Relaxed structures: Ti3Pt3Ge2Si

In Ti3Pt3Ge2Si, every Pt atom was replaced by Ni or Pd. Each began in the structure of Ti3Pt3Ge2Si, and the atoms and the lattice relaxed within its symmetry.

Ti3Pt3Ge2Si (Imm2), relaxed in PBEsol (Quantum ESPRESSO):
{"group": "Imm2", "cell": {"a": 4.162, "b": 12.493, "c": 5.89}, "sites": [["Ge", "4d", 0, 0.1664, 0.5003], ["Pt", "2a", 0, 0, 0.7592], ["Pt", "4d", 0, 0.3368, 0.7452], ["Si", "2b", 0, 0.5, 0.4998], ["Ti", "2b", 0, 0.5, 0.0024], ["Ti", "4d", 0, 0.1669, 0.9988]]}

Ti3Ni3Ge2Si (Imm2), relaxed in PBEsol (Quantum ESPRESSO):
{"group": "Imm2", "cell": {"a": 3.935, "b": 11.809, "c": 5.566}, "sites": [["Ge", "4d", 0, 0.1666, 0.5002], ["Ni", "2a", 0, 0, 0.2424], ["Ni", "4d", 0, 0.3362, 0.254], ["Si", "2b", 0, 0.5, 0.4994], ["Ti", "2b", 0, 0.5, 0.9985], ["Ti", "4d", 0, 0.166, 0.0007]]}

Ti3Pd3Ge2Si (Imm2), relaxed in PBEsol (Quantum ESPRESSO):
{"group": "Imm2", "cell": {"a": 4.141, "b": 12.428, "c": 5.859}, "sites": [["Ge", "4d", 0, 0.1664, 0.4997], ["Pd", "2a", 0, 0, 0.242], ["Pd", "4d", 0, 0.3363, 0.2542], ["Si", "2b", 0, 0.5, 0.5002], ["Ti", "2b", 0, 0.5, 0.9978], ["Ti", "4d", 0, 0.1668, 0.0011]]}

Ti3Ni3Ge2Si (Imm2), held on the lattice of Ti3Pt3Ge2Si, relaxed in r2SCAN (VASP):
{"group": "Imm2", "cell": {"a": 4.186, "b": 12.567, "c": 5.924}, "sites": [["Ge", "4d", 0, 0.1668, 0.4995], ["Ni", "2a", 0, 0, 0.7596], ["Ni", "4d", 0, 0.3372, 0.7449], ["Si", "2b", 0, 0.5, 0.5015], ["Ti", "2b", 0, 0.5, 0.0007], ["Ti", "4d", 0, 0.1646, 0.9998]]}

Ti3Ni3Ge2Si (Imm2), held on the lattice of Ti3Pt3Ge2Si, relaxed in PBEsol (Quantum ESPRESSO):
{"group": "Imm2", "cell": {"a": 4.162, "b": 12.493, "c": 5.89}, "sites": [["Ge", "4d", 0, 0.1668, 0.5005], ["Ni", "2a", 0, 0, 0.2409], ["Ni", "4d", 0, 0.3369, 0.2548], ["Si", "2b", 0, 0.5, 0.4987], ["Ti", "2b", 0, 0.5, 0.9993], ["Ti", "4d", 0, 0.1647, 0.0002]]}
